Relaxed structures: RbKLiAs

In RbKLiAs, a fraction x of the Li atoms was replaced by Ag. Every composition used one cell of 8 atoms with 2 of these sites, and the atoms and the lattice relaxed.

RbKLiAs (P21/m), relaxed in PBEsol (VASP):
{"group": "P2_1/m", "cell": {"a": 6.34, "b": 6.004, "c": 6.751, "beta": 103.47}, "sites": [["As", "2e", 0.2308, 0.75, 0.2531], ["K", "2e", 0.2013, 0.25, 0.5242], ["Li", "2a", 0, 0, 0], ["Rb", "2e", 0.4552, 0.75, 0.8042]]}

Rb2K2LiAgAs2 (P-1), relaxed in r2SCAN (GPAW):
{"group": "P-1", "cell": {"a": 6.009, "b": 6.347, "c": 6.78, "alpha": 103.7, "beta": 90.07, "gamma": 90.34}, "sites": [["Ag", "1d", 0.5, 0, 0], ["As", "2i", 0.2441, 0.7658, 0.7402], ["K", "2i", 0.255, 0.1983, 0.5173], ["Li", "1a", 0, 0, 0], ["Rb", "2i", 0.2563, 0.5449, 0.1896]]}

RbKAgAs (P21/m), relaxed in PBEsol (VASP):
{"group": "P2_1/m", "cell": {"a": 6.328, "b": 6.033, "c": 6.599, "beta": 104.54}, "sites": [["Ag", "2a", 0, 0, 0], ["As", "2e", 0.2434, 0.75, 0.265], ["K", "2e", 0.1879, 0.25, 0.5153], ["Rb", "2e", 0.461, 0.75, 0.8177]]}
